Relaxed structures: GaAlTeO6

Films of GaAlTeO6 with (100) faces were cut to different thicknesses. Each has the bulk's composition, and bare surfaces. The in-plane lattice was held at the bulk's, and all atoms relaxed.

The (100) surface of GaAlTeO6 (P-421m), 4.6 Å film, relaxed in PBE:
18
Lattice="4.5673 0 0 0 8.9741 0 0 0 17.0664" pbc="T T F"
O 0.487 7.191 6.329
O 0.819 1.379 6.35
O 0.47 4.101 6.676
Ga 0.916 8.646 7.248
Al 0.161 5.766 7.251
Te 0.199 2.545 7.708
O 2.995 5.659 7.73
O 2.921 2.718 8.067
O 2.449 8.253 8.357
O 0.166 0.721 8.709
O 0.637 6.257 8.999
O 0.712 3.315 9.337
Te 2.483 6.429 9.359
Ga 3.2 0.328 9.819
Al 2.445 3.208 9.815
O 2.753 4.873 10.39
O 2.771 1.783 10.738
O 3.103 7.595 10.716

The (100) surface of GaAlTeO6 (P-421m), 6.9 Å film, relaxed in PBE:
27
Lattice="4.5673 0 0 0 8.9741 0 0 0 19.35" pbc="T T F"
O 0.767 0.88 6.355
O 0.658 3.754 6.407
O 0.552 6.634 6.389
Ga 0.201 8.188 7.242
Te 0.066 2.286 7.429
Al 0.084 5.274 7.438
O 3.541 0.8 8.1
O 3.529 3.745 8.19
O 3.54 6.656 8.228
O 1.333 5.156 8.82
O 1.342 8.218 8.821
O 1.325 2.296 8.869
Ga 2.284 0.737 9.675
Al 2.284 3.746 9.675
Te 2.284 6.685 9.675
O 3.242 2.296 10.481
O 3.234 5.156 10.53
O 3.226 8.218 10.529
O 1.027 6.656 11.122
O 1.038 3.745 11.16
O 1.026 0.8 11.25
Te 4.501 2.286 11.921
Al 4.483 5.274 11.912
Ga 4.366 8.188 12.108
O 3.909 3.754 12.943
O 3.8 0.88 12.995
O 4.015 6.634 12.961

The (100) surface of GaAlTeO6 (P-421m), 9.1 Å film, relaxed in PBE:
36
Lattice="4.5673 0 0 0 8.9741 0 0 0 21.6336" pbc="T T F"
O 0.804 0.904 6.353
O 0.681 3.773 6.404
O 0.614 6.648 6.376
Ga 0.26 8.203 7.222
Te 0.113 2.306 7.445
Al 0.124 5.295 7.426
O 3.606 0.806 8.118
O 3.587 3.761 8.223
O 3.583 6.663 8.204
O 1.405 2.313 8.846
O 1.371 5.182 8.819
O 1.391 8.219 8.814
Te 2.325 6.694 9.644
Ga 2.37 0.76 9.686
Al 2.324 3.749 9.709
O 3.223 5.201 10.548
O 3.227 8.184 10.541
O 3.246 2.304 10.551
O 0.944 0.79 11.093
O 0.939 3.773 11.086
O 0.963 6.67 11.082
Al 0.04 5.225 11.925
Ga 0.086 8.214 11.948
Te 0.041 2.28 11.99
O 3.675 0.755 12.819
O 3.655 3.792 12.815
O 3.688 6.661 12.788
O 1.3 2.311 13.429
O 1.303 5.213 13.41
O 1.322 8.168 13.515
Al 2.408 3.679 14.207
Te 2.397 6.668 14.188
Ga 2.544 0.771 14.411
O 2.964 5.201 15.23
O 2.898 2.326 15.258
O 3.087 8.07 15.281
